Relaxed structures: WS2

In WS2 at 0.5 GPa, every W atom was replaced by Nb or Mo. Each began in the structure of WS2, and the atoms and the lattice relaxed at 0.5 GPa within its symmetry.

NbS2 (P63/mmc), at 0.5 GPa, relaxed in rev-vdW-DF2 (VASP):
{"group": "P6_3/mmc", "cell": {"a": 3.319, "c": 12.046}, "sites": [["Nb", "2c", "1/3", "2/3", 0.25], ["S", "4f", "1/3", "2/3", 0.62]]}

MoS2 (P63/mmc), at 0.5 GPa, relaxed in rev-vdW-DF2 (VASP) (doubtful):
{"group": "P6_3/mmc", "cell": {"a": 3.162, "c": 12.231}, "sites": [["Mo", "2c", "1/3", "2/3", 0.25], ["S", "4f", "1/3", "2/3", 0.6217]]}
